Relaxed structures from a DFT study of Ba on Zr's site in ZrO2 (Pca21)

They can include metastable forms and reference structures, such as a clean host or a free molecule. Learned potentials proposed many of the starting structures, and made any amorphous part.

A periodic cell (BaO64Zr31, charge +1, net moment 1 μB), relaxed in HSE06:
96
Lattice="10.5722 0 0 5.2861 -10.1442 0 5.2861 0 -10.1948" pbc="T T T"
Zr 16.012 -3.84 -10.179
Zr 13.43 -6.117 -10.128
Zr 10.75 -3.896 -10.125
Zr 18.236 -6.466 -9.833
O 19.779 -10.064 -8.871
O 14.649 -9.953 -8.94
O 11.991 -5.247 -8.873
O 9.257 -4.896 -8.887
O 14.635 -4.87 -8.898
O 6.748 -0.175 -8.884
O 11.924 -0.182 -8.935
O 17.165 -5.15 -8.798
O 16.776 -7.738 -8.621
O 8.779 -7.385 -8.391
O 11.276 -2.883 -8.359
O 6.017 -2.812 -8.399
O 13.927 -2.26 -8.384
O 8.65 -2.178 -8.376
O 14.015 -7.27 -8.347
O 11.409 -7.833 -8.034
Zr 10.378 -1.187 -7.657
Zr 5.135 -1.139 -7.69
Zr 18.347 -9.053 -7.646
Zr 13.044 -8.956 -7.628
Zr 10.402 -6.192 -7.562
Zr 15.658 -6.236 -7.583
Zr 13.052 -3.862 -7.594
Zr 7.776 -3.825 -7.617
O 14.469 -9.96 -6.378
O 14.421 -4.907 -6.364
O 6.509 -0.185 -6.362
O 11.796 -0.182 -6.412
O 9.161 -9.944 -6.35
O 6.5 -5.232 -6.334
O 11.781 -5.244 -6.301
O 9.131 -4.872 -6.33
O 7.199 -7.945 -5.877
O 4.569 -2.2 -5.866
O 15.187 -7.259 -5.791
O 9.871 -7.24 -5.776
O 7.209 -2.853 -5.823
O 12.487 -2.876 -5.802
O 9.857 -2.208 -5.847
O 12.581 -8.022 -5.662
Zr 10.755 -8.957 -5.112
Zr 16.032 -8.99 -5.103
Zr 8.112 -6.287 -5.103
Zr 13.378 -6.281 -5.061
Zr 5.454 -3.852 -5.125
Zr 10.713 -3.874 -5.072
Zr 8.106 -1.178 -5.107
Zr 13.399 -1.204 -5.119
O 14.665 -9.987 -3.857
O 12.012 -0.176 -3.903
O 9.379 -10.013 -3.83
O 6.741 -5.254 -3.833
O 11.999 -5.274 -3.765
O 9.363 -4.911 -3.805
O 14.636 -4.875 -3.847
O 6.707 -0.229 -3.831
O 11.272 -7.973 -3.255
O 8.67 -7.309 -3.333
O 14.006 -7.308 -3.297
O 6.004 -2.928 -3.279
O 3.341 -2.237 -3.307
O 8.661 -2.249 -3.326
O 6.031 -7.983 -3.181
O 11.286 -2.898 -3.248
Zr 5.207 -6.201 -2.755
Zr 7.853 -9.055 -2.623
Zr 13.033 -8.996 -2.638
Zr 10.403 -6.263 -2.583
Zr 5.121 -1.255 -2.552
Zr 7.783 -3.882 -2.545
Zr 12.977 -3.859 -2.536
Zr 10.407 -1.16 -2.524
O 14.281 -10.12 -1.407
O 1.357 -0.293 -1.393
O 9.196 -10.026 -1.294
O 6.514 -5.356 -1.251
O 9.17 -4.879 -1.264
O 6.461 -0.275 -1.278
O 11.749 -5.319 -1.191
O 3.989 -4.938 -1.249
O 4.108 -6.333 -0.895
O 12.535 -8.068 -0.785
O 7.679 -7.914 -0.785
O 4.528 -2.307 -0.769
O 9.81 -7.316 -0.745
O 1.934 -2.935 -0.723
O 7.213 -2.943 -0.717
O 9.857 -2.193 -0.734
Ba 5.3 -8.605 -0.104
Zr 10.738 -9.08 -0.047
Zr 2.751 -1.157 -0.008
Zr 8.076 -1.214 -0.003

A periodic cell (BaO64Zr31), relaxed in HSE06:
96
Lattice="10.5722 0 0 5.2861 -10.1442 0 5.2861 0 -10.1948" pbc="T T T"
Ba 10.479 -9.001 -9.862
O 18.001 -9.944 -9.088
O 9.924 -0.176 -9.05
O 12.702 -9.856 -8.903
O 17.255 -5.341 -8.914
O 11.955 -5.223 -8.908
O 9.308 -4.873 -8.927
O 14.58 -4.863 -8.928
O 6.535 -0.827 -8.86
O 11.428 -2.749 -8.57
O 8.736 -7.314 -8.454
O 13.953 -7.263 -8.503
O 16.55 -7.921 -8.357
O 8.682 -2.305 -8.389
O 14.059 -2.129 -8.368
O 16.49 -3.108 -8.339
O 11.397 -7.809 -7.824
Zr 15.644 -6.208 -7.698
Zr 7.723 -3.947 -7.692
Zr 13.045 -3.846 -7.688
Zr 10.366 -6.172 -7.581
Zr 18.277 -8.764 -7.511
Zr 10.391 -1.37 -7.527
Zr 13.182 -8.584 -7.218
Zr 5.299 -1.541 -7.246
O 9.165 -10.029 -6.569
O 11.74 -0.127 -6.455
O 14.414 -10.048 -6.375
O 14.403 -4.878 -6.362
O 6.458 -5.272 -6.34
O 11.763 -5.198 -6.321
O 9.075 -4.88 -6.337
O 6.503 -0.076 -6.341
O 14.874 -7.414 -6.054
O 12.329 -2.759 -5.968
O 6.928 -2.682 -6.05
O 17.631 -7.88 -5.761
O 9.713 -7.276 -5.816
O 9.685 -2.298 -5.802
O 4.396 -2.287 -5.632
O 12.446 -7.911 -5.445
Zr 15.936 -8.976 -5.114
Zr 10.643 -8.929 -5.105
Zr 8.022 -1.175 -5.078
Zr 13.266 -1.133 -5.143
Zr 8.055 -6.248 -5.024
Zr 13.343 -6.144 -4.984
Zr 5.425 -3.964 -5.029
Zr 10.687 -3.891 -5.017
O 9.257 -9.954 -3.922
O 14.554 -9.951 -3.853
O 11.886 -0.163 -3.912
O 6.697 -5.212 -3.814
O 11.972 -5.201 -3.773
O 9.334 -4.916 -3.802
O 14.624 -4.901 -3.803
O 6.621 -0.199 -3.825
O 5.91 -7.946 -3.356
O 8.584 -2.231 -3.352
O 8.595 -7.27 -3.285
O 13.891 -7.252 -3.281
O 5.966 -2.853 -3.338
O 11.22 -2.847 -3.285
O 3.235 -2.134 -3.292
O 11.162 -8.007 -3.21
Zr 12.986 -8.971 -2.583
Zr 7.736 -3.883 -2.559
Zr 5.055 -1.151 -2.599
Zr 7.667 -8.973 -2.509
Zr 5.084 -6.305 -2.499
Zr 10.359 -6.308 -2.499
Zr 13 -3.785 -2.477
Zr 10.377 -1.139 -2.524
O 1.321 -0.328 -1.374
O 8.952 -0.014 -1.378
O 9.156 -9.893 -1.311
O 6.438 -5.203 -1.291
O 11.739 -5.238 -1.272
O 9.088 -4.904 -1.282
O 3.795 -4.784 -1.289
O 6.423 -0.226 -1.276
O 7.18 -7.811 -0.914
O 4.516 -2.246 -0.869
O 12.504 -7.908 -0.826
O 4.47 -7.056 -0.805
O 7.126 -2.909 -0.819
O 9.808 -2.251 -0.768
O 9.861 -7.243 -0.701
O 1.892 -2.903 -0.659
Zr 8.035 -6.266 -0.055
Zr 13.355 -6.215 -0.078
Zr 5.383 -3.908 -0.054
Zr 8.023 -1.334 -0.069
Zr 10.827 -8.938 -0.017
Zr 10.699 -3.901 -0.02
Zr 2.926 -1.184 -0.016

A periodic cell (BaO64Zr31, charge -2), relaxed in HSE06:
96
Lattice="10.5722 0 0 5.2861 -10.1442 0 5.2861 0 -10.1948" pbc="T T T"
Ba 10.619 -8.847 -10.166
Zr 16.024 -3.875 -10.177
Zr 13.325 -1.23 -10.166
O 14.647 -9.968 -8.916
O 11.978 -5.292 -8.939
O 17.276 -5.257 -8.903
O 9.327 -4.887 -8.934
O 14.656 -4.924 -8.923
O 11.934 -0.208 -8.932
O 6.799 -0.295 -8.774
O 14.446 -0.018 -8.753
O 16.596 -7.958 -8.366
O 8.705 -7.331 -8.44
O 13.95 -7.308 -8.411
O 11.291 -2.898 -8.385
O 13.946 -2.345 -8.4
O 8.67 -2.236 -8.368
O 5.988 -2.908 -8.341
O 11.367 -7.924 -7.924
Zr 18.327 -8.999 -7.658
Zr 15.691 -6.275 -7.659
Zr 7.758 -3.889 -7.655
Zr 13.037 -3.936 -7.651
Zr 10.393 -1.207 -7.673
Zr 13.064 -8.984 -7.586
Zr 10.381 -6.25 -7.605
Zr 5.12 -1.211 -7.61
O 14.447 -9.999 -6.358
O 6.489 -5.259 -6.374
O 9.129 -4.897 -6.371
O 14.426 -4.914 -6.389
O 11.791 -0.193 -6.4
O 9.149 -9.945 -6.304
O 11.779 -5.267 -6.347
O 6.491 -0.21 -6.297
O 7.228 -7.949 -5.84
O 15.152 -7.277 -5.849
O 9.865 -7.233 -5.765
O 7.215 -2.875 -5.835
O 12.507 -2.884 -5.819
O 4.56 -2.209 -5.822
O 9.863 -2.215 -5.839
O 12.59 -8.032 -5.636
Zr 16.035 -8.966 -5.11
Zr 10.746 -8.948 -5.092
Zr 8.098 -6.272 -5.087
Zr 13.385 -6.27 -5.08
Zr 5.459 -3.887 -5.119
Zr 10.735 -3.881 -5.091
Zr 8.097 -1.193 -5.081
Zr 13.378 -1.18 -5.089
O 14.637 -4.871 -3.864
O 12 -0.147 -3.887
O 9.381 -9.971 -3.804
O 14.665 -9.957 -3.833
O 6.736 -5.214 -3.849
O 12.003 -5.246 -3.814
O 9.366 -4.886 -3.828
O 6.724 -0.195 -3.789
O 5.999 -7.92 -3.306
O 8.677 -7.264 -3.319
O 13.928 -7.254 -3.288
O 5.986 -2.86 -3.3
O 11.267 -2.861 -3.288
O 3.342 -2.168 -3.269
O 8.649 -2.225 -3.326
O 11.267 -7.956 -3.238
Zr 7.785 -8.966 -2.566
Zr 13.032 -8.959 -2.562
Zr 10.414 -6.25 -2.557
Zr 5.116 -6.202 -2.599
Zr 7.759 -3.879 -2.564
Zr 13.03 -3.844 -2.551
Zr 5.128 -1.168 -2.526
Zr 10.407 -1.176 -2.529
O 1.38 -0.345 -1.399
O 8.96 -0.026 -1.386
O 9.17 -9.905 -1.261
O 6.5 -5.189 -1.311
O 11.798 -5.234 -1.282
O 9.152 -4.865 -1.293
O 3.848 -4.656 -1.307
O 6.438 -0.146 -1.262
O 7.413 -7.81 -0.91
O 4.476 -6.881 -0.869
O 7.187 -2.87 -0.767
O 12.569 -7.969 -0.713
O 9.969 -7.196 -0.71
O 1.922 -2.895 -0.673
O 9.869 -2.21 -0.715
O 4.588 -2.134 -0.695
Zr 10.725 -8.945 0
Zr 8.13 -6.232 -0.025
Zr 13.366 -6.188 -0.044
Zr 5.418 -3.886 -0.023
Zr 2.797 -1.157 -0.006

A periodic cell (BaO64Zr31, charge -1, net moment 1 μB), relaxed in HSE06:
96
Lattice="10.5722 0 0 5.2861 -10.1442 0 5.2861 0 -10.1948" pbc="T T T"
Zr 16 -3.866 -10.173
Zr 13.327 -1.223 -10.178
Zr 18.532 -6.21 -10.143
O 14.64 -9.969 -8.934
O 11.983 -5.289 -8.941
O 17.251 -5.244 -8.878
O 9.295 -4.861 -8.908
O 14.656 -4.924 -8.911
O 11.929 -0.21 -8.936
O 19.737 -10.136 -8.784
O 6.76 -0.253 -8.826
O 16.604 -7.942 -8.384
O 8.69 -7.319 -8.421
O 13.953 -7.304 -8.392
O 5.996 -2.886 -8.359
O 11.286 -2.904 -8.391
O 13.945 -2.333 -8.408
O 8.653 -2.204 -8.364
O 11.355 -7.915 -7.944
Zr 18.323 -9.006 -7.658
Zr 10.391 -1.204 -7.677
Zr 13.048 -8.982 -7.605
Zr 15.679 -6.277 -7.632
Zr 10.382 -6.234 -7.603
Zr 7.764 -3.866 -7.641
Zr 13.044 -3.928 -7.644
Zr 5.116 -1.192 -7.637
O 14.456 -9.985 -6.374
O 6.491 -5.248 -6.374
O 9.133 -4.891 -6.359
O 14.417 -4.917 -6.375
O 11.796 -0.196 -6.405
O 9.152 -9.943 -6.318
O 11.78 -5.267 -6.341
O 6.499 -0.207 -6.324
O 7.221 -7.952 -5.838
O 15.163 -7.263 -5.807
O 9.871 -7.234 -5.765
O 7.217 -2.87 -5.831
O 12.502 -2.883 -5.824
O 4.559 -2.202 -5.841
O 9.865 -2.212 -5.845
O 12.594 -8.032 -5.631
Zr 10.745 -8.957 -5.1
Zr 16.036 -8.981 -5.118
Zr 8.111 -6.28 -5.098
Zr 13.38 -6.276 -5.065
Zr 5.458 -3.866 -5.136
Zr 10.733 -3.88 -5.092
Zr 8.104 -1.185 -5.094
Zr 13.38 -1.183 -5.098
O 6.732 -5.231 -3.861
O 14.65 -4.863 -3.855
O 11.998 -0.153 -3.889
O 9.38 -9.983 -3.809
O 14.657 -9.951 -3.846
O 12.007 -5.252 -3.801
O 9.365 -4.889 -3.822
O 6.717 -0.207 -3.806
O 5.995 -7.94 -3.273
O 8.671 -7.271 -3.315
O 5.995 -2.875 -3.307
O 11.285 -2.878 -3.277
O 3.343 -2.193 -3.282
O 8.661 -2.222 -3.333
O 11.276 -7.96 -3.238
O 13.964 -7.244 -3.231
Zr 5.189 -6.185 -2.689
Zr 7.795 -8.981 -2.561
Zr 13.032 -8.97 -2.587
Zr 10.408 -6.258 -2.557
Zr 7.771 -3.876 -2.566
Zr 13.014 -3.851 -2.548
Zr 5.127 -1.191 -2.534
Zr 10.406 -1.172 -2.538
O 1.363 -0.34 -1.392
O 8.968 -0.022 -1.401
O 9.168 -9.942 -1.265
O 6.517 -5.185 -1.341
O 11.776 -5.246 -1.26
O 9.152 -4.873 -1.284
O 3.854 -4.838 -1.269
O 6.437 -0.15 -1.272
O 7.42 -7.826 -0.891
O 7.192 -2.872 -0.762
O 12.632 -7.983 -0.703
O 9.98 -7.215 -0.709
O 4.564 -6.671 -0.739
O 1.944 -2.931 -0.689
O 4.561 -2.212 -0.735
O 9.873 -2.209 -0.725
Zr 10.72 -8.965 0
Ba 5.291 -8.782 -0.014
Zr 8.139 -6.241 -0.017
Zr 5.439 -3.91 -0.001
Zr 2.779 -1.16 -0.012

A periodic cell (BaO64Zr31, charge +4), relaxed in DD-RSH-CAM:
96
Lattice="10.5722 0 0 5.2861 -10.1442 0 5.2861 0 -10.1948" pbc="T T T"
Zr 10.759 -3.843 -10.146
Zr 18.249 -6.446 -9.902
O 12.743 -7.725 -9.176
O 19.741 -10.088 -8.875
O 14.63 -9.896 -8.923
O 12.007 -5.17 -8.897
O 14.651 -5.017 -8.943
O 9.306 -4.839 -8.891
O 6.691 -0.234 -8.889
O 11.914 -0.092 -8.948
O 17.266 -5.082 -8.832
O 16.785 -7.625 -8.691
O 8.839 -7.388 -8.478
O 13.947 -2.323 -8.467
O 6.014 -2.839 -8.403
O 11.307 -2.81 -8.441
O 8.647 -2.129 -8.423
O 11.689 -7.674 -8.218
Zr 18.361 -9.028 -7.653
Zr 5.098 -1.174 -7.725
Zr 10.396 -1.179 -7.695
Zr 13.051 -9.166 -7.552
Zr 10.334 -6.075 -7.599
Zr 15.867 -6.077 -7.613
Zr 13.057 -3.858 -7.589
Zr 7.813 -3.74 -7.615
O 14.353 -7.445 -7.229
O 9.129 -9.97 -6.372
O 9.117 -4.905 -6.355
O 14.446 -4.914 -6.392
O 6.475 -0.19 -6.39
O 11.802 -0.202 -6.434
O 14.472 -10.029 -6.334
O 6.519 -5.202 -6.322
O 11.745 -5.242 -6.32
O 15.064 -7.362 -5.993
O 17.674 -7.915 -5.908
O 9.825 -7.31 -5.933
O 9.831 -2.274 -5.933
O 4.544 -2.233 -5.929
O 12.463 -2.896 -5.847
O 7.192 -2.848 -5.835
O 12.486 -8.044 -5.655
Zr 13.427 -1.272 -5.164
Zr 16.075 -9.132 -5.089
Zr 10.729 -8.961 -5.103
Zr 8.123 -6.324 -5.099
Zr 13.282 -6.262 -5.098
Zr 10.69 -3.866 -5.059
Zr 5.426 -3.836 -5.12
Zr 8.118 -1.238 -5.064
O 12.046 -0.22 -3.96
O 6.729 -5.266 -3.862
O 14.635 -4.937 -3.9
O 9.383 -10.073 -3.848
O 14.71 -10.054 -3.842
O 12.007 -5.284 -3.773
O 9.377 -4.997 -3.833
O 6.726 -0.231 -3.841
O 14.054 -7.365 -3.422
O 3.375 -2.284 -3.36
O 8.712 -2.309 -3.374
O 11.24 -7.974 -3.264
O 8.658 -7.362 -3.346
O 6.015 -2.916 -3.315
O 11.299 -2.896 -3.284
O 6.072 -8.009 -3.214
Zr 5.196 -6.233 -2.802
Zr 7.885 -9.152 -2.744
Zr 13.018 -8.994 -2.664
Zr 7.778 -3.894 -2.612
Zr 12.979 -3.857 -2.561
Zr 10.402 -6.287 -2.532
Zr 5.137 -1.272 -2.54
Zr 10.409 -1.198 -2.484
O 14.226 -10.138 -1.423
O 1.369 -0.186 -1.437
O 9.141 -9.959 -1.295
O 6.575 -5.453 -1.291
O 4.031 -4.903 -1.286
O 9.209 -4.781 -1.323
O 6.407 -0.234 -1.28
O 11.757 -5.294 -1.193
O 4.101 -6.296 -0.966
O 12.472 -8.008 -0.859
O 7.186 -2.953 -0.802
O 12.465 -2.87 -0.786
O 4.504 -2.27 -0.79
O 9.576 -7.312 -0.727
O 9.851 -2.157 -0.728
Zr 10.705 -9.001 -0.077
Ba 5.243 -8.639 -0.122
Zr 8.138 -5.972 -0.056
Zr 10.753 -3.797 -0.003
Zr 8.02 -1.207 -0.012
Zr 2.74 -1.132 -0.032

A periodic cell (BaO64Zr31, charge +3, net moment 1 μB), relaxed in DD-RSH-CAM:
96
Lattice="10.5722 0 0 5.2861 -10.1442 0 5.2861 0 -10.1948" pbc="T T T"
Zr 10.76 -3.852 -10.153
Zr 16.038 -3.819 -10.188
Zr 18.237 -6.452 -9.881
O 12.648 -7.762 -9.27
O 11.911 -0.122 -8.961
O 19.739 -10.098 -8.882
O 14.629 -9.898 -8.923
O 12 -5.184 -8.904
O 14.649 -5.036 -8.934
O 9.294 -4.843 -8.895
O 6.69 -0.242 -8.899
O 17.239 -5.112 -8.81
O 16.765 -7.664 -8.663
O 8.831 -7.385 -8.468
O 13.959 -2.332 -8.469
O 6.02 -2.839 -8.409
O 11.307 -2.823 -8.436
O 8.649 -2.134 -8.411
O 11.629 -7.711 -8.275
Zr 18.352 -9.039 -7.66
Zr 5.109 -1.168 -7.724
Zr 10.402 -1.181 -7.685
Zr 13.06 -9.139 -7.58
Zr 10.35 -6.076 -7.607
Zr 13.069 -3.874 -7.6
Zr 7.8 -3.76 -7.62
Zr 15.832 -6.154 -7.516
O 14.104 -7.281 -7.446
O 9.137 -9.967 -6.38
O 14.474 -9.997 -6.35
O 9.149 -4.89 -6.361
O 14.49 -4.844 -6.386
O 6.481 -0.178 -6.403
O 11.791 -0.169 -6.443
O 6.558 -5.189 -6.32
O 11.784 -5.25 -6.343
O 17.754 -7.923 -5.921
O 9.865 -7.292 -5.928
O 12.475 -2.884 -5.862
O 9.852 -2.253 -5.913
O 4.566 -2.201 -5.903
O 7.202 -2.835 -5.84
O 15.275 -7.194 -5.656
O 12.507 -8.071 -5.633
Zr 13.416 -1.252 -5.164
Zr 10.73 -8.965 -5.108
Zr 16.043 -9.036 -5.096
Zr 8.133 -6.311 -5.109
Zr 13.382 -6.317 -5.144
Zr 10.723 -3.883 -5.074
Zr 5.435 -3.832 -5.124
Zr 8.129 -1.22 -5.079
O 12.044 -0.191 -3.969
O 9.379 -10.066 -3.852
O 14.703 -10.031 -3.851
O 6.734 -5.266 -3.862
O 14.623 -4.905 -3.885
O 6.716 -0.243 -3.852
O 12.011 -5.3 -3.796
O 9.382 -4.984 -3.839
O 8.655 -7.355 -3.356
O 3.358 -2.272 -3.351
O 8.699 -2.299 -3.374
O 14.003 -7.345 -3.332
O 6.01 -2.923 -3.299
O 11.302 -2.902 -3.297
O 11.219 -8 -3.244
O 6.069 -8.016 -3.131
Zr 5.181 -6.234 -2.812
Zr 7.872 -9.149 -2.74
Zr 13 -9.001 -2.659
Zr 10.409 -6.286 -2.552
Zr 7.78 -3.9 -2.612
Zr 12.983 -3.886 -2.584
Zr 5.124 -1.275 -2.549
Zr 10.405 -1.204 -2.508
O 1.358 -0.214 -1.441
O 8.924 -0.027 -1.438
O 9.127 -9.972 -1.294
O 6.579 -5.446 -1.294
O 4.037 -4.902 -1.29
O 9.212 -4.798 -1.326
O 6.396 -0.241 -1.289
O 11.761 -5.311 -1.196
O 4.104 -6.286 -0.944
O 12.48 -8.032 -0.826
O 7.194 -2.964 -0.793
O 12.475 -2.9 -0.779
O 4.511 -2.272 -0.784
O 9.577 -7.328 -0.732
O 9.86 -2.178 -0.74
Ba 5.197 -8.652 -0.169
Zr 10.697 -9.014 -0.078
Zr 8.146 -5.988 -0.048
Zr 2.726 -1.154 -0.033
Zr 8.023 -1.225 -0.014

A periodic cell (BaO64Zr31, charge +2), relaxed in DD-RSH-CAM:
96
Lattice="10.5722 0 0 5.2861 -10.1442 0 5.2861 0 -10.1948" pbc="T T T"
Zr 13.323 -1.207 -10.173
Zr 10.811 -3.935 -10.103
Zr 15.997 -3.832 -10.149
Zr 18.223 -6.449 -9.828
O 6.508 -0.322 -9.793
O 14.615 -9.969 -8.906
O 12.019 -5.279 -8.89
O 9.29 -4.916 -8.87
O 14.656 -4.886 -8.891
O 11.91 -0.163 -8.879
O 19.747 -10.096 -8.799
O 17.184 -5.127 -8.782
O 16.796 -7.717 -8.609
O 8.771 -7.39 -8.381
O 14.065 -7.275 -8.424
O 11.293 -2.879 -8.355
O 6.03 -2.78 -8.38
O 13.907 -2.32 -8.415
O 8.675 -2.183 -8.384
O 11.445 -7.888 -8.075
Zr 18.336 -9.042 -7.59
Zr 10.418 -6.228 -7.565
Zr 15.679 -6.199 -7.588
Zr 13.039 -3.914 -7.587
Zr 7.787 -3.835 -7.597
Zr 4.973 -1.254 -7.603
Zr 10.407 -1.18 -7.611
Zr 13.142 -8.79 -7.5
O 6.501 -0.153 -6.619
O 9.104 -9.99 -6.288
O 14.463 -9.994 -6.345
O 11.774 -5.258 -6.301
O 6.497 -5.219 -6.32
O 9.133 -4.905 -6.33
O 14.413 -4.935 -6.347
O 11.775 -0.173 -6.292
O 7.194 -7.922 -5.856
O 15.131 -7.334 -5.886
O 7.195 -2.83 -5.852
O 9.844 -2.249 -5.864
O 9.866 -7.282 -5.804
O 12.488 -2.87 -5.793
O 4.512 -2.216 -5.833
O 12.581 -8.009 -5.676
Zr 10.726 -8.99 -5.142
Zr 8.13 -6.277 -5.086
Zr 10.728 -3.886 -5.059
Zr 5.481 -3.843 -5.098
Zr 8.131 -1.2 -5.127
Zr 16.03 -8.955 -5.036
Zr 13.397 -6.268 -5.022
Zr 13.335 -1.197 -4.989
O 6.717 -0.219 -3.921
O 9.407 -10.001 -3.813
O 14.661 -10.003 -3.84
O 12.04 -5.265 -3.755
O 6.772 -5.227 -3.826
O 9.403 -4.924 -3.795
O 14.678 -4.904 -3.848
O 12.013 -0.172 -3.645
O 8.692 -2.257 -3.353
O 11.306 -7.966 -3.302
O 6.051 -7.914 -3.267
O 8.707 -7.297 -3.332
O 14.052 -7.341 -3.32
O 6.045 -2.886 -3.318
O 11.308 -2.885 -3.264
O 3.368 -2.237 -3.257
Zr 5.247 -6.168 -2.731
Zr 13.022 -8.995 -2.647
Zr 5.155 -1.22 -2.58
Zr 7.87 -8.89 -2.499
Zr 10.458 -6.272 -2.538
Zr 7.801 -3.894 -2.513
Zr 12.978 -3.858 -2.513
Zr 10.315 -1.229 -2.513
O 8.96 -0.024 -1.4
O 9.178 -10.022 -1.275
O 6.517 -5.286 -1.272
O 9.167 -4.917 -1.264
O 6.435 -0.218 -1.288
O 11.784 -5.27 -1.185
O 4.011 -4.82 -1.247
O 1.271 -0.332 -1.055
O 4.037 -6.208 -0.958
O 7.392 -7.846 -0.85
O 12.613 -8.068 -0.776
O 9.959 -7.296 -0.768
O 4.619 -2.325 -0.8
O 9.807 -2.246 -0.763
O 1.942 -2.936 -0.727
O 7.218 -2.91 -0.737
Ba 5.081 -8.473 -0.096
Zr 10.715 -9.015 -0.029
Zr 8.171 -6.245 -0.003
Zr 2.993 -1.321 -0.033

A periodic cell (BaO64Zr31, charge +1, net moment 1 μB), relaxed in DD-RSH-CAM:
96
Lattice="10.5722 0 0 5.2861 -10.1442 0 5.2861 0 -10.1948" pbc="T T T"
Zr 16.011 -3.834 -10.163
Zr 8.031 -1.158 -10.191
Zr 13.349 -1.219 -10.185
Zr 13.445 -6.116 -10.105
Zr 10.749 -3.894 -10.114
Zr 18.24 -6.462 -9.829
O 19.786 -10.086 -8.851
O 14.662 -9.965 -8.931
O 12.019 -5.212 -8.865
O 9.29 -4.904 -8.871
O 14.661 -4.89 -8.891
O 6.765 -0.167 -8.871
O 11.941 -0.156 -8.929
O 17.194 -5.138 -8.787
O 16.784 -7.719 -8.634
O 8.779 -7.399 -8.411
O 14.037 -7.286 -8.369
O 6.032 -2.795 -8.418
O 11.295 -2.85 -8.386
O 13.942 -2.285 -8.416
O 8.662 -2.197 -8.401
O 11.435 -7.8 -8.073
Zr 10.377 -1.188 -7.651
Zr 5.137 -1.148 -7.674
Zr 18.352 -9.051 -7.63
Zr 13.041 -8.944 -7.619
Zr 10.406 -6.199 -7.556
Zr 15.666 -6.238 -7.571
Zr 13.054 -3.853 -7.58
Zr 7.784 -3.82 -7.603
O 14.441 -9.979 -6.368
O 14.395 -4.929 -6.358
O 6.482 -0.163 -6.354
O 11.771 -0.163 -6.412
O 9.136 -9.964 -6.334
O 6.476 -5.216 -6.321
O 11.752 -5.225 -6.293
O 9.109 -4.891 -6.318
O 17.757 -7.926 -5.894
O 4.551 -2.226 -5.893
O 9.839 -2.232 -5.873
O 9.854 -7.264 -5.807
O 15.169 -7.283 -5.814
O 12.47 -2.857 -5.822
O 7.193 -2.83 -5.847
O 12.56 -8.001 -5.685
Zr 10.749 -8.954 -5.095
Zr 16.027 -8.99 -5.096
Zr 8.112 -6.297 -5.089
Zr 10.704 -3.869 -5.057
Zr 5.455 -3.846 -5.115
Zr 8.105 -1.185 -5.095
Zr 13.398 -1.215 -5.106
Zr 13.374 -6.287 -5.048
O 12.038 -0.159 -3.91
O 9.4 -10.034 -3.816
O 14.687 -10.006 -3.846
O 12.022 -5.26 -3.753
O 6.76 -5.247 -3.817
O 9.386 -4.934 -3.793
O 14.665 -4.899 -3.848
O 6.73 -0.211 -3.825
O 8.691 -7.338 -3.358
O 11.291 -7.953 -3.274
O 14.026 -7.331 -3.313
O 6.02 -2.908 -3.301
O 11.302 -2.881 -3.266
O 3.356 -2.26 -3.327
O 8.675 -2.274 -3.35
O 6.047 -7.967 -3.201
Zr 5.221 -6.198 -2.744
Zr 7.864 -9.07 -2.631
Zr 13.031 -8.994 -2.623
Zr 10.409 -6.27 -2.559
Zr 7.787 -3.879 -2.535
Zr 12.977 -3.849 -2.525
Zr 5.125 -1.265 -2.529
Zr 10.404 -1.175 -2.509
O 14.262 -10.137 -1.398
O 1.341 -0.285 -1.397
O 9.174 -10.037 -1.282
O 9.153 -4.886 -1.252
O 6.436 -0.251 -1.27
O 6.503 -5.347 -1.235
O 11.736 -5.299 -1.18
O 3.98 -4.935 -1.239
O 4.091 -6.326 -0.914
O 12.522 -8.048 -0.796
O 7.653 -7.899 -0.811
O 9.794 -7.329 -0.764
O 4.515 -2.324 -0.788
O 9.84 -2.212 -0.753
O 1.915 -2.916 -0.739
O 7.194 -2.92 -0.749
Ba 5.288 -8.62 -0.076
Zr 10.725 -9.063 -0.037
